Relaxed structures from a DFT study of interstitial N in Pb2ZrTiO6 (R3m)

They can include metastable forms and reference structures, such as a clean host or a free molecule. Learned potentials proposed many of the starting structures, and made any amorphous part.

A periodic cell (NO36Pb12Ti6Zr6, atomic moments summing to 0.8 μB), relaxed in r2SCAN:
61
Lattice="5.7339 -6.621 -4.7477 -2.867 8.2762 -4.7477 5.7339 6.621 4.7477" pbc="T T T"
O 4.221 2.419 -7.49
Ti 2.81 1.576 -6.298
O 2.391 3.453 -5.532
O 4.265 0.46 -5.378
O 4.283 5.676 -5.316
O 5.873 -1.759 -5.211
O 7.113 5.737 -5.242
O 1.426 5.904 -5.196
N 3.311 2.843 -4.761
Pb 5.768 3.46 -4.739
Zr 5.67 0.077 -3.895
Zr 2.842 4.989 -3.835
Zr 8.571 4.953 -3.848
O 5.588 1.796 -2.88
O 8.666 6.697 -2.867
O 7.203 8.896 -2.936
O 4.235 -0.942 -2.821
O 7.161 -0.894 -2.818
O 1.425 4.027 -2.793
O 7.178 3.995 -2.768
O 2.925 6.728 -2.824
O 4.233 9.047 -2.814
O 1.547 9.101 -2.796
O 4.52 4.335 -2.744
Pb 5.809 -2.993 -2.589
Pb -0.137 6.504 -2.474
Pb 5.581 6.684 -2.458
Pb 2.759 1.592 -2.388
Pb 8.492 1.69 -2.376
Ti 8.615 -1.657 -1.483
Ti -0.002 3.281 -1.47
Ti 2.815 8.263 -1.477
Ti 2.887 -1.661 -1.431
Ti 5.66 3.344 -1.45
O 9.999 2.447 -0.562
O 8.508 -0.056 -0.524
O 2.84 -0.008 -0.473
O 1.356 2.369 -0.496
O 7.087 2.368 -0.524
O 4.241 2.515 -0.523
O 4.298 7.428 -0.53
O 7.179 7.393 -0.52
O 1.438 7.456 -0.496
O 2.958 9.914 -0.503
O 4.287 12.412 -0.517
O 5.802 4.904 -0.406
Pb 0.007 0.03 -0.053
Pb 8.529 5.05 -0.054
Pb 5.728 0.067 -0.03
Pb 2.785 4.963 -0.041
Pb 5.565 9.877 -0.016
Zr 2.847 1.632 0.941
Zr 8.614 1.667 0.902
Zr 5.687 6.59 0.909
O 2.764 3.43 1.862
O 7.255 5.801 1.944
O 5.713 8.379 1.881
O 4.434 10.796 1.937
O 8.519 3.373 1.977
O 4.184 5.732 1.965
Pb 5.851 3.287 2.314

A periodic cell (NO36Pb12Ti6Zr6, atomic moments summing to 0.8 μB), relaxed in r2SCAN:
61
Lattice="5.7339 -6.621 -4.7477 -2.867 8.2762 -4.7477 5.7339 6.621 4.7477" pbc="T T T"
O 4.172 2.439 -7.636
Ti 2.926 1.635 -6.281
O 4.327 0.811 -5.308
O 2.835 3.276 -5.324
O 1.373 5.667 -5.251
O 4.315 5.752 -5.296
O 7.155 5.764 -5.294
O 5.87 -1.743 -5.225
O 4.575 -4.313 -4.999
Pb 0.303 3.279 -4.936
Pb 5.848 3.304 -4.804
Zr 5.677 -0.052 -3.894
Zr 2.947 4.978 -3.87
Zr 8.611 4.982 -3.917
N -0.942 4.398 -2.956
O 7.26 -0.839 -2.851
O 5.879 1.721 -2.886
O 1.564 3.864 -2.876
O 6.927 4.229 -2.919
O 2.791 6.703 -2.852
O 4.137 9.108 -2.853
O 4.248 -0.953 -2.784
O 4.337 3.94 -2.822
O 8.508 6.681 -2.817
O 1.442 9.007 -2.78
O 7.136 8.948 -2.744
Pb 5.764 -3.281 -2.474
Pb 8.415 1.41 -2.547
Pb 2.931 1.869 -2.5
Pb 5.949 6.627 -2.476
Pb 0.199 6.827 -2.504
O 9.507 3.883 -2.229
Ti 8.637 -1.707 -1.494
Ti 0.018 3.264 -1.48
Ti 5.799 3.338 -1.513
Ti 2.95 8.294 -1.464
Ti 2.876 -1.643 -1.443
O 1.526 2.403 -0.606
O 7.265 2.517 -0.604
O 4.306 7.412 -0.55
O 4.249 12.407 -0.609
O 8.573 -0.032 -0.539
O 4.409 2.396 -0.519
O 5.814 4.929 -0.5
O 1.485 7.388 -0.521
O 7.196 7.442 -0.477
O 2.914 -0.105 -0.412
O 2.831 9.872 -0.43
Pb 0.029 0.121 -0.116
Pb 2.803 5.022 -0.077
Pb 5.729 0.058 -0.031
Pb 8.488 5.008 0.036
Zr 8.648 1.637 0.846
Zr 2.904 1.692 0.859
Zr 5.713 6.66 0.91
O 2.775 3.422 1.878
O 8.496 3.376 1.89
O 4.201 5.727 1.902
O 5.606 8.391 1.922
O 7.203 5.746 1.956
Pb 5.911 3.38 2.251

A periodic cell (NO36Pb12Ti6Zr6, charge +2, atomic moments summing to 0.8 μB), relaxed in r2SCAN:
61
Lattice="5.7339 -6.621 -4.7477 -2.867 8.2762 -4.7477 5.7339 6.621 4.7477" pbc="T T T"
O 4.271 2.427 -7.567
Ti 2.764 1.638 -6.272
O 4.283 0.883 -5.265
O 2.974 3.375 -5.305
O 7.188 5.847 -5.313
O 1.47 5.912 -5.271
O 5.534 -1.735 -5.226
O 4.357 6.057 -5.129
Pb 5.481 3.179 -4.917
Pb -2.567 8.175 -4.794
Zr 5.686 -0.106 -3.901
Zr 2.839 4.977 -3.9
Zr 8.495 4.981 -3.902
Pb 8.204 1.801 -3.033
O 5.669 1.75 -2.863
O 4.389 4.172 -2.863
O 2.99 -3.162 -2.846
O 7.262 -0.775 -2.787
O 4.111 -0.722 -2.812
O 7.121 4.055 -2.776
O 2.89 6.726 -2.819
O 8.657 6.706 -2.784
O 1.531 9.08 -2.833
O 7.288 9.179 -2.808
O 1.4 4.209 -2.692
O 4.274 8.973 -2.741
Pb 5.665 -3.544 -2.588
Pb 3.009 1.611 -2.505
Pb -0.215 6.558 -2.482
Pb 5.531 6.552 -2.503
Ti 8.541 -1.76 -1.609
Ti 0.127 3.348 -1.626
Ti 2.755 8.291 -1.586
Ti 2.898 -1.653 -1.512
Ti 5.735 3.326 -1.466
N 9.793 0.961 -1.274
O 9.94 2.188 -0.655
O 8.857 0.198 -0.582
O 5.725 4.985 -0.565
O 2.85 0.031 -0.537
O 1.297 2.456 -0.463
O 4.218 2.572 -0.546
O 1.428 7.449 -0.478
O 4.222 7.357 -0.494
O 7.196 7.426 -0.5
O 4.336 12.425 -0.527
O 7.079 2.499 -0.434
O 2.951 9.843 -0.425
Pb 2.972 5.095 -0.209
Pb 5.65 -0.123 -0.148
Pb 8.464 5.071 -0.135
Pb 5.467 9.969 -0.132
Zr 2.879 1.686 0.86
Zr 5.683 6.714 0.894
Zr 8.449 1.72 0.997
O 4.248 5.521 1.786
O 5.81 8.505 1.796
O 7.14 5.679 1.92
O 4.396 10.794 1.864
O 2.706 3.34 2.052
Pb 5.686 3.593 2.223

A periodic cell (NO36Pb12Ti6Zr6, charge +3), relaxed in HSE06:
61
Lattice="5.7339 -6.621 -4.7477 -2.867 8.2762 -4.7477 5.7339 6.621 4.7477" pbc="T T T"
O 4.109 2.492 -7.599
N 1.09 3.946 -6.843
Ti 3.018 1.625 -6.165
O 7.194 5.704 -5.376
O 4.279 0.687 -5.288
O 4.344 5.728 -5.285
O 5.669 -1.717 -5.201
O 1.397 5.993 -5.161
O 2.928 3.129 -5.11
Pb 3.037 -1.465 -4.899
Pb 5.836 3.397 -4.832
Pb 2.735 8.101 -4.76
Pb -0.06 3.313 -4.559
Zr 2.869 4.932 -3.959
Zr 8.592 5.11 -3.871
Zr 5.804 0.052 -3.82
O 5.619 1.797 -2.882
O 6.995 4.215 -2.901
O 8.404 6.857 -2.916
O 4.192 9.07 -2.857
O 4.184 -0.914 -2.85
O 7.218 -0.922 -2.781
Pb 8.834 1.878 -2.77
O 1.298 4.093 -2.805
O 4.273 4.079 -2.795
O 2.839 6.667 -2.839
O 1.445 8.954 -2.847
Pb 6.182 -3.053 -2.606
O 6.999 9.45 -2.648
Pb 3.003 1.871 -2.545
Pb 5.776 6.542 -2.456
Pb 0.288 6.62 -2.445
Ti 8.72 -1.668 -1.56
Ti 5.656 3.355 -1.543
Ti 2.955 8.324 -1.493
Ti 2.892 -1.523 -1.432
Ti 0.008 3.318 -1.37
O 4.248 2.502 -0.557
O 7.077 2.575 -0.598
O 5.599 4.985 -0.589
O 4.315 12.381 -0.57
O 8.679 -0.159 -0.475
O 2.733 0.02 -0.529
O 1.34 2.447 -0.479
O 9.993 2.419 -0.506
O 1.452 7.383 -0.527
O 4.251 7.429 -0.48
O 7.214 7.362 -0.539
O 2.833 9.853 -0.452
Pb 3.026 5.107 -0.17
Pb 0.161 0.128 -0.14
Zr 8.326 1.519 0.443
Zr 2.904 1.666 0.885
Zr 5.841 6.578 0.859
O 2.81 3.375 1.914
O 7.235 5.491 1.861
O 4.256 5.664 1.879
O 5.622 8.312 1.92
O 4.241 10.65 1.952
O 8.842 3.017 2.062
Pb 5.781 3.407 2.309

A periodic cell (NO36Pb12Ti6Zr6, charge +2, net moment 1 μB), relaxed in HSE06:
61
Lattice="5.7339 -6.621 -4.7477 -2.867 8.2762 -4.7477 5.7339 6.621 4.7477" pbc="T T T"
O 4.125 2.498 -7.585
N 1.125 3.96 -6.809
Ti 2.996 1.638 -6.18
O 7.176 5.708 -5.364
O 4.261 0.687 -5.297
O 4.331 5.719 -5.295
O 5.657 -1.726 -5.196
O 1.394 5.997 -5.155
O 2.923 3.11 -5.085
Pb 3.082 -1.508 -4.877
Pb 5.842 3.416 -4.841
Pb 2.752 8.119 -4.764
Zr 2.871 4.933 -3.954
Zr 8.597 5.096 -3.869
Zr 5.821 0.055 -3.833
O 5.616 1.798 -2.887
O 6.975 4.221 -2.888
O 8.399 6.845 -2.916
O 1.423 8.938 -2.852
O 4.151 9.053 -2.856
O 4.194 -0.882 -2.842
O 7.232 -0.891 -2.777
O 1.276 4.103 -2.822
O 4.253 4.066 -2.779
O 2.821 6.659 -2.837
Pb 6.12 -3.086 -2.66
Pb 8.887 1.853 -2.696
O 7.021 9.386 -2.673
Pb 3.055 1.85 -2.567
Pb 0.275 6.644 -2.474
Pb 5.816 6.583 -2.445
Ti 8.69 -1.659 -1.549
Ti 5.69 3.357 -1.535
Ti 2.941 8.317 -1.495
Ti 2.893 -1.546 -1.439
Ti 0.035 3.331 -1.425
O 10.002 2.402 -0.564
O 4.267 2.476 -0.559
O 7.092 2.563 -0.575
O 5.589 4.97 -0.569
O 4.314 12.357 -0.555
O 2.723 0.003 -0.529
O 1.341 2.461 -0.48
O 1.434 7.38 -0.544
O 4.242 7.425 -0.482
O 7.193 7.355 -0.543
O 2.805 9.861 -0.472
O 8.663 -0.147 -0.449
Pb 3.051 5.106 -0.161
Pb 0.119 0.173 -0.116
Pb 5.666 9.931 0.084
Zr 8.37 1.546 0.533
Zr 2.905 1.678 0.869
Zr 5.85 6.582 0.874
O 2.839 3.381 1.905
O 7.23 5.493 1.873
O 4.252 5.685 1.893
O 5.641 8.297 1.935
O 8.822 3.071 2.022
O 4.223 10.662 1.967
Pb 5.79 3.415 2.315

A periodic cell (NO36Pb12Ti6Zr6, charge +1, net moment 2 μB), relaxed in HSE06:
61
Lattice="5.7339 -6.621 -4.7477 -2.867 8.2762 -4.7477 5.7339 6.621 4.7477" pbc="T T T"
O 4.252 2.485 -7.632
Ti 2.85 1.666 -6.198
N 1.266 5.289 -5.529
O 5.778 -1.637 -5.292
O 4.356 0.848 -5.288
O 4.205 5.88 -5.335
O 3.109 3.278 -5.239
O 7.054 5.782 -5.204
Pb 5.742 3.14 -4.842
O 1.295 6.273 -4.766
Pb -2.742 8.262 -4.754
Zr 8.59 4.96 -3.922
Zr 5.602 -0.076 -3.812
Zr 3.022 4.907 -3.791
O 7.231 -0.84 -2.891
O 5.817 1.749 -2.872
O -1.24 4.195 -2.904
O 8.693 6.727 -2.853
O 4.259 9.158 -2.881
O 1.513 4.074 -2.808
O 4.555 4.146 -2.849
O 7.253 4.06 -2.774
O 3.11 6.709 -2.793
O 1.541 9.019 -2.835
O 7.286 9.138 -2.766
O 4.224 -0.918 -2.697
Pb 6.059 -3.452 -2.539
Pb 8.381 1.606 -2.511
Pb 2.597 1.75 -2.518
Pb 3.02 11.366 -2.52
Pb -0.181 6.547 -2.404
Pb 5.729 6.618 -2.445
Ti 2.631 -1.482 -1.742
Ti 8.662 -1.678 -1.474
Ti -0.043 3.321 -1.506
Ti 5.712 3.269 -1.494
Ti 2.807 8.199 -1.532
O 2.633 0.099 -0.633
O 7.168 2.464 -0.586
O 10.026 2.566 -0.574
O 2.961 9.93 -0.569
O 4.223 12.513 -0.649
O 8.518 0.002 -0.528
O 4.331 2.533 -0.54
O 1.408 2.571 -0.53
O 5.858 4.975 -0.541
O 1.507 7.473 -0.514
O 4.367 7.511 -0.544
O 7.221 7.503 -0.531
Pb 8.37 4.838 -0.294
Pb 6.034 -0.019 -0.079
Pb 5.573 9.772 -0.073
Pb 2.654 4.902 -0.046
Zr 2.962 1.598 0.828
Zr 8.71 1.681 0.875
Zr 5.573 6.598 0.857
O 8.347 3.488 1.733
O 7.243 5.887 1.807
O 2.763 3.378 1.894
O 5.805 8.369 1.895
O 4.198 5.728 1.959

A periodic cell (NO36Pb12Ti6Zr6, net moment 1 μB), relaxed in HSE06:
61
Lattice="5.7339 -6.621 -4.7477 -2.867 8.2762 -4.7477 5.7339 6.621 4.7477" pbc="T T T"
O 4.262 2.484 -7.645
O 1.562 2.538 -7.489
Ti 2.837 1.639 -6.211
N 1.278 5.315 -5.56
O 5.77 -1.639 -5.3
O 4.352 0.816 -5.302
O 4.214 5.89 -5.342
O 3.147 3.25 -5.25
O 7.057 5.78 -5.215
Pb 5.637 3.209 -4.828
O 1.271 6.394 -4.78
Zr 2.871 4.943 -3.885
Zr 8.556 4.953 -3.911
Zr 5.647 -0.055 -3.838
O 7.249 -0.83 -2.894
O 5.749 1.76 -2.89
O 4.493 4.196 -2.898
O 8.703 6.723 -2.861
O 4.267 9.139 -2.893
O 7.203 4.035 -2.804
O 1.444 4.11 -2.814
O 3.128 6.701 -2.769
O 1.563 9.018 -2.847
O 4.227 -0.902 -2.747
Pb 6.043 -3.467 -2.535
Pb 2.638 1.631 -2.507
Pb 8.42 1.662 -2.479
Pb 5.588 6.538 -2.465
Pb -0.205 6.527 -2.416
Ti 2.813 -1.619 -1.589
Ti 8.662 -1.673 -1.491
Ti -0.023 3.314 -1.502
Ti 5.696 3.287 -1.52
Ti 2.814 8.202 -1.517
O 2.618 0.151 -0.645
O 7.126 2.441 -0.606
O 10.018 2.549 -0.58
O 4.31 2.551 -0.553
O 5.821 4.973 -0.557
O 2.997 9.938 -0.573
O 4.234 12.52 -0.603
O 8.532 0.005 -0.54
O 1.4 2.596 -0.521
O 1.521 7.465 -0.508
O 4.385 7.514 -0.523
O 7.254 7.497 -0.485
Pb 0.203 -0.055 -0.054
Pb 6.034 0.036 -0.089
Pb 2.683 4.901 -0.06
Pb 8.405 4.914 -0.135
Pb 5.561 9.773 -0.082
Zr 2.976 1.604 0.837
Zr 8.728 1.65 0.869
Zr 5.643 6.574 0.89
O 8.348 3.453 1.733
O 7.27 5.826 1.841
O 4.454 10.793 1.839
O 2.769 3.386 1.891
O 5.809 8.364 1.91
O 4.219 5.722 1.957
Pb 5.938 3.137 2.243

A periodic cell (NO36Pb12Ti6Zr6, charge -1), relaxed in HSE06:
61
Lattice="5.7339 -6.621 -4.7477 -2.867 8.2762 -4.7477 5.7339 6.621 4.7477" pbc="T T T"
O 4.304 2.373 -7.648
O 1.577 2.559 -7.497
Ti 2.836 1.638 -6.223
N 1.281 5.268 -5.567
O 4.219 5.897 -5.361
O 5.762 -1.648 -5.31
O 4.317 0.79 -5.3
O 3.137 3.25 -5.274
O 7.058 5.778 -5.224
Pb 5.614 3.252 -4.809
O 1.285 6.451 -4.744
Zr 5.688 -0.018 -3.862
Zr 2.82 4.971 -3.919
Zr 8.559 4.958 -3.887
O 7.262 -0.842 -2.911
O 5.7 1.756 -2.891
O 1.406 4.054 -2.854
O 4.469 4.201 -2.923
O 8.658 6.708 -2.856
O 1.56 8.988 -2.9
O 4.28 9.092 -2.875
O 4.243 -0.93 -2.79
O 7.178 4.01 -2.823
O 3.109 6.692 -2.791
Pb 5.87 -3.341 -2.495
Pb 2.694 1.638 -2.466
Pb 5.52 6.505 -2.469
Pb 8.529 1.716 -2.437
Pb -0.157 6.605 -2.438
Ti 2.898 -1.673 -1.544
Ti 8.66 -1.662 -1.496
Ti 0 3.325 -1.482
Ti 5.715 3.288 -1.515
Ti 2.841 8.239 -1.492
O 2.639 0.139 -0.66
O 8.583 0.011 -0.565
O 7.122 2.447 -0.596
O 4.298 2.532 -0.579
O 9.996 2.559 -0.581
O 5.791 4.959 -0.577
O 2.94 9.938 -0.604
O 4.216 12.513 -0.6
O 1.406 2.567 -0.522
O 4.305 7.441 -0.522
O 1.474 7.468 -0.549
O 7.236 7.503 -0.485
Pb 0.233 -0.062 -0.086
Pb 5.926 0.023 -0.052
Pb 8.47 4.935 -0.076
Pb 5.672 9.91 -0.068
Pb 2.785 4.937 -0.01
Zr 2.947 1.633 0.863
Zr 8.712 1.614 0.875
Zr 5.686 6.624 0.885
O 8.385 3.417 1.771
O 7.259 5.762 1.827
O 4.43 10.752 1.832
O 2.833 3.385 1.9
O 4.239 5.694 1.922
O 5.777 8.319 1.979
Pb 5.927 3.237 2.257

A periodic cell (NO36Pb12Ti6Zr6, charge -2, net moment 1 μB), relaxed in HSE06:
61
Lattice="5.7339 -6.621 -4.7477 -2.867 8.2762 -4.7477 5.7339 6.621 4.7477" pbc="T T T"
O 4.194 2.538 -7.728
Ti 2.853 1.54 -6.36
O 4.315 0.774 -5.399
N 3.1 3.312 -5.41
O 4.24 5.877 -5.362
O 7.079 5.791 -5.276
O 1.31 5.776 -5.223
O 5.507 -1.765 -5.145
Pb 3.191 -1.907 -5.006
Pb 5.549 3.271 -4.829
Zr 8.638 4.904 -3.972
Zr 5.761 -0.061 -3.935
Zr 2.714 4.926 -3.847
O 1.566 3.227 -3.511
O 5.62 1.799 -2.958
O -1.21 4.214 -2.969
O 8.668 6.729 -2.991
O 3.051 6.861 -3.011
O 7.246 -0.86 -2.93
O 7.137 4.133 -2.851
O 4.406 4.264 -2.909
O 7.24 9.045 -2.862
O 1.471 9.068 -2.867
O 4.188 9.225 -2.935
O 4.236 -0.844 -2.792
Pb 2.972 1.483 -2.597
Pb 5.625 6.347 -2.587
Pb 0.003 6.745 -2.579
Pb 5.925 -3.398 -2.521
Pb 8.913 1.568 -2.534
O 1.475 5.017 -2.129
Ti 0.318 3.482 -1.823
Ti 2.915 -1.684 -1.563
Ti 2.849 8.228 -1.577
Ti 8.66 -1.724 -1.55
Ti 5.804 3.244 -1.543
O 1.459 2.544 -0.727
O 4.221 12.465 -0.683
O 8.514 -0.012 -0.584
O 4.302 2.525 -0.607
O 7.083 2.495 -0.554
O 9.917 2.521 -0.644
O 5.7 4.968 -0.61
O 1.459 7.429 -0.626
O 4.275 7.433 -0.64
O 7.196 7.533 -0.565
O 2.918 9.924 -0.625
O 2.769 -0.041 -0.533
Pb 5.731 9.651 -0.361
Pb 0.224 -0.085 -0.187
Pb 5.988 -0.104 -0.172
Pb 2.924 4.968 -0.13
Zr 8.721 1.599 0.785
Zr 2.955 1.663 0.776
Zr 5.798 6.524 0.823
O 8.56 3.417 1.824
O 5.49 8.297 1.816
O 2.773 3.388 1.877
O 4.223 5.775 1.912
O 7.256 5.845 1.917
Pb 5.996 3.117 2.158

A periodic cell (NO36Pb12Ti6Zr6, charge -3), relaxed in HSE06:
61
Lattice="5.7339 -6.621 -4.7477 -2.867 8.2762 -4.7477 5.7339 6.621 4.7477" pbc="T T T"
O 4.215 2.427 -7.783
Ti 2.916 1.74 -6.31
O 4.312 0.836 -5.358
N 3.063 3.357 -5.449
O 4.235 5.933 -5.362
O 7.062 5.767 -5.278
O 5.485 -1.7 -5.18
O 1.299 5.757 -5.218
Pb 3.196 -1.844 -5.005
Pb 5.499 3.298 -4.885
Zr 8.665 4.887 -3.977
Zr 5.791 -0.046 -3.931
Zr 2.699 4.883 -3.821
O 1.473 3.208 -3.413
O 8.561 6.675 -3.01
O 2.993 6.85 -3.014
O 7.277 -0.837 -2.93
O 5.631 1.792 -2.94
O -1.222 4.2 -2.948
O 4.378 4.214 -2.929
O 1.473 9.078 -2.885
O 7.24 9.079 -2.881
O 4.207 9.2 -2.941
O 4.248 -0.848 -2.804
O 7.13 4.153 -2.836
Pb 2.974 1.467 -2.608
Pb 5.865 6.37 -2.575
Pb 5.943 -3.388 -2.474
Pb 8.912 1.577 -2.543
Pb 0.002 6.72 -2.528
O 1.495 5.013 -2.097
Ti 0.301 3.449 -1.813
Ti 2.922 -1.682 -1.568
Ti 8.672 -1.715 -1.563
Ti 5.802 3.239 -1.563
Ti 2.873 8.208 -1.586
O 1.44 2.54 -0.687
O 2.919 9.923 -0.653
O 4.21 12.493 -0.683
O 2.81 -0.04 -0.572
O 8.566 0.009 -0.61
O 7.077 2.493 -0.555
O 4.293 2.55 -0.6
O 9.908 2.577 -0.648
O 5.694 4.967 -0.627
O 1.44 7.442 -0.636
O 4.237 7.424 -0.6
O 7.118 7.546 -0.588
Pb 5.856 9.639 -0.425
Pb 5.986 -0.151 -0.158
Pb 0.18 -0.147 -0.154
Pb 2.968 4.945 -0.165
Zr 2.946 1.648 0.754
Zr 8.715 1.631 0.758
Zr 5.802 6.535 0.816
O 8.539 3.419 1.825
O 2.735 3.336 1.911
O 4.247 5.713 1.906
O 7.275 5.852 1.893
O 5.46 8.242 1.89
Pb 5.971 3.086 2.172

A periodic cell (NO36Pb12Ti6Zr6, charge -2, net moment 1 μB), relaxed in HSE06:
61
Lattice="5.7339 -6.621 -4.7477 -2.867 8.2762 -4.7477 5.7339 6.621 4.7477" pbc="T T T"
O 4.252 2.302 -7.745
Ti 2.902 1.814 -6.165
N 3.576 3.61 -5.735
O 1.366 5.707 -5.352
O 5.58 -1.637 -5.272
O 7.078 5.764 -5.335
O 4.209 0.885 -5.227
O 4.276 6.084 -5.237
Pb 2.993 -1.628 -4.856
Pb 5.763 3.25 -4.883
Pb -2.757 8.176 -4.765
O 2.19 2.819 -4.54
Zr 2.889 4.82 -4.01
Zr 5.781 -0.001 -3.915
Zr 8.604 4.932 -3.908
O 8.468 6.713 -2.962
O 4.207 -0.842 -2.872
O 7.233 -0.801 -2.85
O 4.366 4.097 -2.911
O 2.742 6.755 -2.939
O 4.209 9.092 -2.909
O 5.675 1.759 -2.847
O 7.079 4.185 -2.777
O 1.502 9.157 -2.829
O 7.265 9.204 -2.779
Pb 5.85 -3.273 -2.663
O 1.299 4.344 -2.676
Pb 2.968 1.535 -2.57
Pb 8.768 1.572 -2.453
Pb 0.206 6.498 -2.537
Pb 5.955 6.467 -2.504
Ti 2.888 8.209 -1.563
Ti 2.886 -1.675 -1.519
Ti 8.609 -1.66 -1.522
Ti 5.759 3.249 -1.519
Ti 0.058 3.35 -1.542
O 7.098 7.273 -0.673
O 8.65 0.068 -0.595
O 1.345 2.492 -0.562
O 9.974 2.552 -0.602
O 5.582 4.948 -0.551
O 1.409 7.437 -0.612
O 4.223 7.474 -0.555
O 2.884 9.938 -0.62
O 4.246 12.475 -0.599
O 2.907 -0.063 -0.536
O 7.098 2.49 -0.55
O 4.247 2.567 -0.549
Pb 5.888 -0.128 -0.091
Pb 3.063 4.897 -0.115
Pb 5.66 9.836 -0.125
Zr 2.903 1.614 0.83
Zr 8.664 1.669 0.848
Zr 5.787 6.6 0.829
O 8.484 3.441 1.828
O 4.19 5.783 1.843
O 5.681 8.413 1.826
O 4.361 10.748 1.848
O 2.729 3.406 1.875
O 7.269 5.848 1.887
Pb 5.835 3.142 2.248

A periodic cell (NO36Pb12Ti6Zr6, charge +1), relaxed in HSE06 with forces of up to 0.21 eV/Å left:
61
Lattice="5.7339 -6.621 -4.7477 -2.867 8.2762 -4.7477 5.7339 6.621 4.7477" pbc="T T T"
O 4.251 2.517 -7.639
O 1.553 2.529 -7.481
Ti 2.83 1.646 -6.2
N 1.244 5.33 -5.567
O 5.758 -1.633 -5.304
O 4.372 0.809 -5.319
O 4.218 5.879 -5.317
O 3.161 3.239 -5.223
O 7.066 5.784 -5.224
Pb 5.673 3.156 -4.828
O 1.259 6.305 -4.802
Zr 8.555 4.964 -3.918
Zr 5.638 -0.069 -3.81
Zr 2.944 4.909 -3.836
O 7.224 -0.867 -2.876
O 5.736 1.751 -2.881
O 4.515 4.177 -2.871
O 8.713 6.735 -2.861
O 4.266 9.141 -2.921
O 7.227 4.023 -2.793
O 1.475 4.108 -2.792
O 1.556 9.024 -2.818
O 4.213 -0.919 -2.735
O 3.126 6.691 -2.745
Pb 6.124 -3.502 -2.528
Pb 2.636 1.668 -2.523
Pb 8.439 1.698 -2.493
Pb 5.626 6.582 -2.46
Pb -0.226 6.518 -2.396
Ti 2.714 -1.568 -1.655
Ti 8.659 -1.663 -1.48
Ti -0.011 3.325 -1.505
Ti 5.701 3.285 -1.511
Ti 2.8 8.185 -1.543
O 2.62 0.144 -0.635
O 7.119 2.409 -0.609
O 10.001 2.555 -0.602
O 3.037 9.945 -0.573
O 4.238 12.526 -0.61
O 8.517 -0.001 -0.526
O 1.375 2.58 -0.512
O 4.309 2.554 -0.541
O 5.832 4.976 -0.547
O 1.537 7.464 -0.492
O 7.264 7.48 -0.487
O 4.43 7.571 -0.539
Pb 8.414 4.912 -0.189
Pb 6.089 0.053 -0.111
Pb 2.684 4.906 -0.054
Pb 5.51 9.749 -0.066
Pb 0.17 -0.02 -0.034
Zr 2.991 1.589 0.82
Zr 8.741 1.68 0.871
Zr 5.618 6.575 0.875
O 8.302 3.475 1.702
O 7.253 5.856 1.849
O 4.469 10.812 1.825
O 2.738 3.372 1.894
O 4.192 5.728 1.944
O 5.797 8.39 1.873
Pb 5.9 3.11 2.227

A periodic cell (NO36Pb12Ti6Zr6, charge +3), relaxed in DD-RSH-CAM:
61
Lattice="5.7339 -6.621 -4.7477 -2.867 8.2762 -4.7477 5.7339 6.621 4.7477" pbc="T T T"
O 4.118 2.48 -7.589
N 1.075 3.939 -6.878
Ti 3.022 1.618 -6.151
O 7.195 5.714 -5.37
O 4.273 0.684 -5.271
O 4.336 5.735 -5.295
O 5.661 -1.726 -5.212
O 1.389 5.981 -5.175
O 2.922 3.137 -5.132
Pb 3.06 -1.459 -4.869
Pb 5.841 3.398 -4.807
Pb 2.724 8.086 -4.738
Pb -0.042 3.313 -4.558
Zr 2.868 4.922 -3.956
Zr 8.591 5.109 -3.865
Zr 5.81 0.054 -3.814
O 5.624 1.791 -2.871
O 7.006 4.198 -2.902
O 2.815 6.661 -2.85
O 8.427 6.842 -2.895
O 1.45 8.96 -2.858
O 4.183 9.042 -2.88
O 4.19 -0.917 -2.843
O 7.228 -0.936 -2.8
Pb 8.875 1.901 -2.756
O 1.302 4.071 -2.804
O 4.29 4.075 -2.813
O 6.987 9.457 -2.675
Pb 6.186 -3.046 -2.582
Pb 3 1.886 -2.517
Pb 0.303 6.611 -2.417
Pb 5.78 6.554 -2.428
Ti 8.718 -1.665 -1.549
Ti 5.657 3.352 -1.539
Ti 2.952 8.325 -1.501
Ti 2.892 -1.512 -1.423
Ti -0.002 3.315 -1.373
O 4.227 2.523 -0.564
O 7.056 2.564 -0.596
O 5.603 4.992 -0.602
O 4.308 12.41 -0.57
O 8.662 -0.142 -0.51
O 2.742 0.027 -0.524
O 1.316 2.437 -0.473
O 9.972 2.427 -0.538
O 1.449 7.388 -0.528
O 4.248 7.418 -0.505
O 7.214 7.356 -0.544
O 2.841 9.858 -0.489
Pb 3.032 5.122 -0.155
Pb 0.191 0.132 -0.111
Zr 8.301 1.508 0.426
Zr 2.902 1.676 0.898
Zr 5.841 6.574 0.869
O 2.806 3.377 1.929
O 7.245 5.524 1.868
O 4.252 5.65 1.866
O 5.615 8.311 1.9
O 4.252 10.647 1.922
O 8.833 3.003 2.044
Pb 5.791 3.412 2.347
